Tetragonal InB2AlN4 from first principles

InB2AlN4 was modelled from InGa2AlN4 (P-4m2; itself made from GaAlN2 by substitution) by replacing Ga by B.

PBE: plane-wave DFT (VASP), gave the structure
PET-OMat-S: machine-learned potential, relaxed for itself

Computing times, on virtual CPUs of a shared server
Method | k-points | One run
PBE (VASP) | 9×9×3 | 33 s on 1 CPU
PET-OMat-S | n/a | under 1 s on 1 CPU
One run is the wall time to compute the 8-atom cell from scratch, at fixed geometry with those k-points, plus any analysis of its bands, orbitals and charges, which differs between methods.

data_InB2AlN4
_symmetry_space_group_name_H-M 'P-4m2'
_symmetry_Int_Tables_number 115
_cell_length_a 2.88
_cell_length_b 2.88
_cell_length_c 8.84
_cell_angle_alpha 90
_cell_angle_beta 90
_cell_angle_gamma 90
loop_
_atom_site_label
_atom_site_fract_x
_atom_site_fract_y
_atom_site_fract_z
N1 0.5 0 0.1334
N2 0 0.5 0.3231
Al1 0.5 0.5 0
B1 0 0 0.2314
In1 0.5 0.5 0.5

Al has 4 N at 1.86 Å; In has 4 N at 2.13 Å; B has 4 N at 1.65 to 1.68 Å.

At 0 K, PET-OMat-S finds no imaginary vibration in a supercell of 32 atoms.

Band gap (eV): PBE gives 1.71
Formation energy (eV/atom): PBE gives −0.434, PET-OMat-S gives −0.494
Volume per atom (Å³): PBE gives 9.16, PET-OMat-S gives 9.17
Bulk modulus (GPa): PET-OMat-S gives 224
Harmonic-mean electron mass (m_e): PBE gives 0.373

In PBE the gap is direct; the valence edge is mainly N p; the conduction edge is mainly N p and N s.